Computed properties of Rh2CoPb (I4/mmm)

This crystal was derived from Rh2CoSn (I4/mmm) by replacing Sn by Pb.

How was it computed?
The geometry is from PBEsol (VASP, 500 eV cutoff) under symmetry constraints. Single-point runs followed with the hybrid HSE06 (our DFT code).

Computing times, on virtual CPUs of a shared AMD EPYC server
Method | k-points | One run
PBEsol (VASP) | 14×14×14 | not given
MVS (VASP) | 14×14×14 | not given
HSE06 (our DFT code) | 11×11×11 | 29 s on 16 CPUs
PBEsol+DMFT (w2dynamics) | 16×16×16 | not given
One run is the wall time to compute the 4-atom cell from scratch, at fixed geometry with those k-points, plus any analysis of its bands, orbitals and charges, which differs between methods. DMFT's k-points and times are for primitive cells, which can have fewer atoms, and one run covers its bands and all the iterations of its loop.

The anisotropy is the energy with the spins across an axis, as a mean over such directions, less that with them along it. Here that axis is the crystal's main axis of symmetry. It is the spin-orbit part alone, with no dipolar or shape energy, for a perfectly ordered crystal at 0 K, from the magnetic force theorem on a finer k-mesh than the one listed (in the first method, 22×22×22). In tests on 17 metals, PBEsol gave the measured sign for 16, but came within a factor of two for only 10. HSE06 tends to make a metal's bands too wide and its moments too large, so a GGA is often nearer to measurement. Bulk Rh2CoPb was computed with parallel spins. At its relaxed geometry under PBEsol, the lower of two antiparallel starts ends about 95 meV per magnetic atom higher, and no other order was tried.

Where are the atoms?
The crystal is tetragonal (I4/mmm). Its primitive cell in POSCAR format:
Rh2CoPb
1.0
-2.0192 2.0192 3.6567
2.0192 -2.0192 3.6567
2.0192 2.0192 -3.6567
Co Rh Pb
1 2 1
Direct
0 0 0
0.75 0.25 0.5
0.25 0.75 0.5
0.5 0.5 0

What does the calculation predict?
Method | Formation energy (eV/atom) | Spin moment per atom (μB) | Volume per atom (Å³) | Magnetocrystalline anisotropy (positive for an easy axis), in meV/atom
PBEsol | 0.141 | 0.55 | 14.91 | −0.074
HSE06 | n/a | 0.61 | n/a | n/a

It has no band gap in PBEsol, and the states at the Fermi level are mainly Co d and Rh d. It has none in HSE06 either. r2SCAN in our DFT code has no result, as it relaxes the parent to another structure. r2SCAN in the program GPAW has no result, as it relaxes the parent to another structure. Dynamical mean-field theory (PBEsol+DMFT in w2dynamics; U = 7.3 eV and J = 0.88 eV on Co d; U = 4.5 eV and J = 0.67 eV on Rh d) describes the paramagnet at 600 K. Such results depend on U and J. The paramagnet is a bad metal, in which d electrons of Co scatter too strongly to form quasiparticles, so it has no mass enhancement. It has unscreened d moments of up to 1.8 μB.

What is known of its stability?
At 0 K, PBEsol finds no imaginary vibration at the zone centre. In PBEsol it is unstable against its elements.